Relaxed structures: BaAg2SiS2Te2

In BaAg2SiS2Te2, every Si atom was replaced by Ge or Sn. Each began in the structure of BaAg2SiS2Te2, and the atoms and the lattice relaxed within its symmetry.

BaAg2SiS2Te2 (C2), relaxed in LDA (GPAW):
{"group": "C2", "cell": {"a": 9.392, "b": 8.128, "c": 7.014, "beta": 131.47}, "sites": [["Ag", "2a", 0, 0.6288, 0], ["Ag", "2a", 0, 0.9788, 0], ["Ba", "2b", 0, 0.8443, 0.5], ["S", "4c", 0.195, 0.5113, 0.5143], ["Si", "2b", 0, 0.369, 0.5], ["Te", "4c", 0.1802, 0.1939, 0.8938]]}

BaAg2SiS2Te2 (C2), relaxed in SCAN+rVV10 (VASP):
{"group": "C2", "cell": {"a": 9.608, "b": 8.28, "c": 7.176, "beta": 131.36}, "sites": [["Ag", "2a", 0, 0.0092, 0], ["Ag", "2a", 0, 0.3663, 0], ["Ba", "2b", 0, 0.6602, 0.5], ["S", "4c", 0.1752, 0.9939, 0.4826], ["Si", "2b", 0, 0.1321, 0.5], ["Te", "4c", 0.2063, 0.3065, 0.8854]]}

BaAg2SiS2Te2 (C2), relaxed in r2SCAN+SOC (our DFT code):
{"group": "C2", "cell": {"a": 9.758, "b": 8.39, "c": 7.186, "beta": 131.08}, "sites": [["Ag", "2a", 0, 0.0088, 0], ["Ag", "2a", 0, 0.3628, 0], ["Ba", "2b", 0, 0.6615, 0.5], ["S", "4c", 0.1703, 0.995, 0.4767], ["Si", "2b", 0, 0.1318, 0.5], ["Te", "4c", 0.2033, 0.3068, 0.881]]}

BaAg2SiS2Te2 (C2), relaxed in HISS+SOC (our DFT code):
{"group": "C2", "cell": {"a": 9.855, "b": 8.39, "c": 7.187, "beta": 131.57}, "sites": [["Ag", "2a", 0, 0.3882, 0], ["Ag", "2a", 0, 0.9694, 0], ["Ba", "2b", 0, 0.6652, 0.5], ["S", "4c", 0.1709, 0.9983, 0.4833], ["Si", "2b", 0, 0.1334, 0.5], ["Te", "4c", 0.1957, 0.3079, 0.878]]}

BaAg2SiS2Te2 (C2), relaxed in PBEsol+D3 (SIESTA):
{"group": "C2", "cell": {"a": 9.345, "b": 8.008, "c": 6.987, "beta": 130.77}, "sites": [["Ag", "2a", 0, 0.6044, 0], ["Ag", "2a", 0, 0.9615, 0], ["Ba", "2b", 0, 0.85, 0.5], ["S", "4c", 0.1951, 0.52, 0.5097], ["Si", "2b", 0, 0.3739, 0.5], ["Te", "4c", 0.1786, 0.2008, 0.8993]]}

BaAg2GeS2Te2 (C2), relaxed in PBEsol (our DFT code):
{"group": "C2", "cell": {"a": 9.627, "b": 8.302, "c": 7.103, "beta": 131.09}, "sites": [["Ag", "2a", 0, 0.0225, 0], ["Ag", "2a", 0, 0.3702, 0], ["Ba", "2b", 0, 0.6546, 0.5], ["Ge", "2b", 0, 0.1335, 0.5], ["S", "4c", 0.1747, 0.9831, 0.4666], ["Te", "4c", 0.2146, 0.3108, 0.8979]]}

BaAg2GeS2Te2 (C2), relaxed in r2SCAN (our DFT code):
{"group": "C2", "cell": {"a": 9.873, "b": 8.465, "c": 7.189, "beta": 130.74}, "sites": [["Ag", "2a", 0, 0.0104, 0], ["Ag", "2a", 0, 0.3599, 0], ["Ba", "2b", 0, 0.6605, 0.5], ["Ge", "2b", 0, 0.1352, 0.5], ["S", "4c", 0.17, 0.9896, 0.4664], ["Te", "4c", 0.2062, 0.3117, 0.8882]]}

BaAg2GeS2Te2 (C2), relaxed in LDA (GPAW):
{"group": "C2", "cell": {"a": 9.493, "b": 8.214, "c": 7.05, "beta": 131.4}, "sites": [["Ag", "2a", 0, 0.0234, 0], ["Ag", "2a", 0, 0.3685, 0], ["Ba", "2b", 0, 0.6539, 0.5], ["Ge", "2b", 0, 0.1347, 0.5], ["S", "4c", 0.1775, 0.9826, 0.4692], ["Te", "4c", 0.2166, 0.3114, 0.9005]]}

BaAg2GeS2Te2 (C2), relaxed in SCAN+rVV10 (VASP):
{"group": "C2", "cell": {"a": 9.684, "b": 8.363, "c": 7.175, "beta": 130.98}, "sites": [["Ag", "2a", 0, 0.0159, 0], ["Ag", "2a", 0, 0.3645, 0], ["Ba", "2b", 0, 0.6587, 0.5], ["Ge", "2b", 0, 0.1343, 0.5], ["S", "4c", 0.1752, 0.9869, 0.4705], ["Te", "4c", 0.2105, 0.3107, 0.8931]]}

BaAg2GeS2Te2 (C2), relaxed in r2SCAN+SOC (our DFT code):
{"group": "C2", "cell": {"a": 9.869, "b": 8.466, "c": 7.19, "beta": 130.74}, "sites": [["Ag", "2a", 0, 0.011, 0], ["Ag", "2a", 0, 0.3598, 0], ["Ba", "2b", 0, 0.6604, 0.5], ["Ge", "2b", 0, 0.1351, 0.5], ["S", "4c", 0.1701, 0.9895, 0.4663], ["Te", "4c", 0.2065, 0.3117, 0.8885]]}

BaAg2GeS2Te2 (C2), relaxed in HISS+SOC (our DFT code):
{"group": "C2", "cell": {"a": 9.962, "b": 8.432, "c": 7.185, "beta": 131.01}, "sites": [["Ag", "2a", 0, 0.3737, 0], ["Ag", "2a", 0, 0.9879, 0], ["Ba", "2b", 0, 0.6637, 0.5], ["Ge", "2b", 0, 0.1358, 0.5], ["S", "4c", 0.1696, 0.9916, 0.4714], ["Te", "4c", 0.2001, 0.3122, 0.8844]]}

BaAg2GeS2Te2 (C2), relaxed in PBEsol+D3 (SIESTA):
{"group": "C2", "cell": {"a": 9.376, "b": 8.055, "c": 7.034, "beta": 130.78}, "sites": [["Ag", "2a", 0, 0.6017, 0], ["Ag", "2a", 0, 0.9538, 0], ["Ba", "2b", 0, 0.854, 0.5], ["Ge", "2b", 0, 0.3704, 0.5], ["S", "4c", 0.2053, 0.529, 0.5183], ["Te", "4c", 0.183, 0.1968, 0.9116]]}

BaAg2SnS2Te2 (C2), relaxed in PBEsol (our DFT code):
{"group": "C2", "cell": {"a": 9.823, "b": 8.425, "c": 7.217, "beta": 130.95}, "sites": [["Ag", "2a", 0, 0.0226, 0], ["Ag", "2a", 0, 0.364, 0], ["Ba", "2b", 0, 0.6519, 0.5], ["S", "4c", 0.1814, 0.9741, 0.4602], ["Sn", "2b", 0, 0.1375, 0.5], ["Te", "4c", 0.2212, 0.3222, 0.9161]]}

BaAg2SnS2Te2 (C2), relaxed in r2SCAN (our DFT code):
{"group": "C2", "cell": {"a": 10.098, "b": 8.589, "c": 7.307, "beta": 130.62}, "sites": [["Ag", "2a", 0, 0.01, 0], ["Ag", "2a", 0, 0.3533, 0], ["Ba", "2b", 0, 0.6584, 0.5], ["S", "4c", 0.1762, 0.9808, 0.4592], ["Sn", "2b", 0, 0.1391, 0.5], ["Te", "4c", 0.2119, 0.3231, 0.9058]]}

BaAg2SnS2Te2 (C2), relaxed in LDA (GPAW):
{"group": "C2", "cell": {"a": 9.657, "b": 8.321, "c": 7.166, "beta": 131.26}, "sites": [["Ag", "2a", 0, 0.0245, 0], ["Ag", "2a", 0, 0.3633, 0], ["Ba", "2b", 0, 0.6512, 0.5], ["S", "4c", 0.1844, 0.9732, 0.4639], ["Sn", "2b", 0, 0.1385, 0.5], ["Te", "4c", 0.2238, 0.3223, 0.9188]]}

BaAg2SnS2Te2 (C2), relaxed in SCAN+rVV10 (VASP):
{"group": "C2", "cell": {"a": 9.846, "b": 8.477, "c": 7.299, "beta": 130.69}, "sites": [["Ag", "2a", 0, 0.0185, 0], ["Ag", "2a", 0, 0.3595, 0], ["Ba", "2b", 0, 0.6553, 0.5], ["S", "4c", 0.1812, 0.9765, 0.4632], ["Sn", "2b", 0, 0.1396, 0.5], ["Te", "4c", 0.2184, 0.3214, 0.9124]]}

BaAg2SnS2Te2 (C2), relaxed in r2SCAN+SOC (our DFT code):
{"group": "C2", "cell": {"a": 10.093, "b": 8.588, "c": 7.308, "beta": 130.61}, "sites": [["Ag", "2a", 0, 0.0106, 0], ["Ag", "2a", 0, 0.3531, 0], ["Ba", "2b", 0, 0.6583, 0.5], ["S", "4c", 0.1763, 0.9807, 0.459], ["Sn", "2b", 0, 0.1391, 0.5], ["Te", "4c", 0.2122, 0.323, 0.9061]]}

BaAg2SnS2Te2 (C2), relaxed in HISS+SOC (our DFT code):
{"group": "C2", "cell": {"a": 10.194, "b": 8.54, "c": 7.292, "beta": 130.71}, "sites": [["Ag", "2a", 0, 0.3656, 0], ["Ag", "2a", 0, 0.9922, 0], ["Ba", "2b", 0, 0.6618, 0.5], ["S", "4c", 0.1741, 0.9818, 0.4624], ["Sn", "2b", 0, 0.1388, 0.5], ["Te", "4c", 0.2058, 0.3233, 0.9008]]}

BaAg2SnS2Te2 (C2), relaxed in PBEsol+D3 (SIESTA) (doubtful: it relaxed to a cell whose proportions differ from the given one's by over 8%):
{"group": "C2", "cell": {"a": 9.431, "b": 8.158, "c": 7.093, "beta": 129.94}, "sites": [["Ag", "2a", 0, 0.6021, 0], ["Ag", "2a", 0, 0.9496, 0], ["Ba", "2b", 0, 0.8585, 0.5], ["S", "4c", 0.2127, 0.541, 0.5148], ["Sn", "2b", 0, 0.3636, 0.5], ["Te", "4c", 0.1918, 0.1878, 0.9332]]}
